Relaxed structures: Sc6Ru4CuAu

Shear strain was applied to Sc6Ru4CuAu between [100] and [001]. The strain is the decrease of the right angle between them, in hundredths of a radian. Indices refer to the conventional cell of the ordered crystal (I4/mmm). On the tetragonal axes of the simpler crystal in which Cu and Au aren't told apart, [001] is of the type <001> and [100] is of the type <110>. Only the atoms relaxed in the strained cells.

Sc6Ru4CuAu (I4/mmm), +1.5% shear strain between [100] and [001], relaxed in r2SCAN (VASP):
{"group": "C2/m", "cell": {"a": 19.751, "b": 4.6, "c": 4.6, "beta": 102.61}, "sites": [["Au", "2c", 0, 0, 0.5], ["Cu", "2b", 0, 0.5, 0], ["Ru", "4i", 0.1655, 0.5, 0.1651], ["Ru", "4i", 0.1661, 0, 0.6656], ["Sc", "4i", 0.09, 0.5, 0.5891], ["Sc", "4i", 0.09, 0, 0.0886], ["Sc", "4i", 0.25, 0, 0.25]]}

Sc6Ru4CuAu (I4/mmm), +1.5% shear strain between [100] and [001], relaxed in PBEsol (VASP):
{"group": "C2/m", "cell": {"a": 19.578, "b": 4.554, "c": 4.554, "beta": 102.59}, "sites": [["Au", "2c", 0, 0, 0.5], ["Cu", "2b", 0, 0.5, 0], ["Ru", "4i", 0.1657, 0.5, 0.1653], ["Ru", "4i", 0.1661, 0, 0.6656], ["Sc", "4i", 0.09, 0.5, 0.5889], ["Sc", "4i", 0.09, 0, 0.0884], ["Sc", "4i", 0.25, 0, 0.25]]}

Sc6Ru4CuAu (I4/mmm), +3% shear strain between [100] and [001], relaxed in r2SCAN (VASP):
{"group": "C2/m", "cell": {"a": 19.685, "b": 4.6, "c": 4.6, "beta": 101.79}, "sites": [["Au", "2c", 0, 0, 0.5], ["Cu", "2b", 0, 0.5, 0], ["Ru", "4i", 0.1655, 0.5, 0.1647], ["Ru", "4i", 0.1661, 0, 0.6652], ["Sc", "4i", 0.09, 0.5, 0.5882], ["Sc", "4i", 0.09, 0, 0.0872], ["Sc", "4i", 0.25, 0, 0.25]]}

Sc6Ru4CuAu (I4/mmm), +3% shear strain between [100] and [001], relaxed in PBEsol (VASP):
{"group": "C2/m", "cell": {"a": 19.513, "b": 4.554, "c": 4.554, "beta": 101.77}, "sites": [["Au", "2c", 0, 0, 0.5], ["Cu", "2b", 0, 0.5, 0], ["Ru", "4i", 0.1657, 0.5, 0.1649], ["Ru", "4i", 0.1661, 0, 0.6652], ["Sc", "4i", 0.0899, 0.5, 0.5878], ["Sc", "4i", 0.0899, 0, 0.0868], ["Sc", "4i", 0.25, 0, 0.25]]}

Sc6Ru4CuAu (I4/mmm), +4.5% shear strain between [100] and [001], relaxed in r2SCAN (VASP):
{"group": "C2/m", "cell": {"a": 19.621, "b": 4.6, "c": 4.601, "beta": 100.97}, "sites": [["Au", "2c", 0, 0, 0.5], ["Cu", "2b", 0, 0.5, 0], ["Ru", "4i", 0.1655, 0.5, 0.1644], ["Ru", "4i", 0.1661, 0, 0.6648], ["Sc", "4i", 0.09, 0.5, 0.5874], ["Sc", "4i", 0.09, 0, 0.0859], ["Sc", "4i", 0.25, 0, 0.25]]}

Sc6Ru4CuAu (I4/mmm), +4.5% shear strain between [100] and [001], relaxed in PBEsol (VASP):
{"group": "C2/m", "cell": {"a": 19.449, "b": 4.554, "c": 4.555, "beta": 100.95}, "sites": [["Au", "2c", 0, 0, 0.5], ["Cu", "2b", 0, 0.5, 0], ["Ru", "4i", 0.1657, 0.5, 0.1645], ["Ru", "4i", 0.1661, 0, 0.6647], ["Sc", "4i", 0.0899, 0.5, 0.5867], ["Sc", "4i", 0.0899, 0, 0.0852], ["Sc", "4i", 0.25, 0, 0.25]]}
